Crystal record: FeTaO2Se2 (Cmmm)

This crystal was built from VNbO2Se2 (Cmmm; itself made from VO2 by substitution) by replacing Nb by Ta, then replacing V by Fe.

Structure relaxed by PBEsol in the program VASP.

Computing times, on virtual CPUs of a shared server
Method | k-points | One run
PBEsol (VASP) | 6×6×6 | 3.7 min on 12 CPUs
One run is the wall time to compute the 12-atom cell from scratch, at fixed geometry with those k-points, plus any analysis of its bands, orbitals and charges, which differs between methods.

A machine-learned potential finds that this structure, once disturbed, distorts and gains at least 19 meV per atom. The density of states is a broadened average over interpolated bands, and can be 20% or more from the value at the Fermi level itself. The orbitals' densities at the program's own Fermi level add up to more than the PBEsol density of states. Two such values in three are over 10% too low, and some by half. Bulk FeTaO2Se2 was computed with one antiparallel order, which can lower its symmetry. At its relaxed geometry under PBEsol, the parallel order ends about 75 meV per magnetic atom lower, so the moment, gap and stability given are not the ground state's.

data_FeTaO2Se2
_symmetry_space_group_name_H-M 'Cmmm'
_symmetry_Int_Tables_number 65
_cell_length_a 6.882
_cell_length_b 8.774
_cell_length_c 3.114
_cell_angle_alpha 90
_cell_angle_beta 90
_cell_angle_gamma 90
loop_
_atom_site_label
_atom_site_fract_x
_atom_site_fract_y
_atom_site_fract_z
O1 0.1826 0 0.5
Fe1 0 0.5 0.5
Se1 0 0.2943 0
Ta1 0 0 0

Property | PBEsol
Formation energy (eV/atom) | −1.191
Volume per atom (Å³) | 15.67
Density of states within 0.4 eV of E_F (states/eV per atom) | 0.67

It has no band gap in PBEsol, and the states at the Fermi level are mainly Fe d. The machine-learned potential SevenNet-0 has no result, as it relaxes the parent to another structure.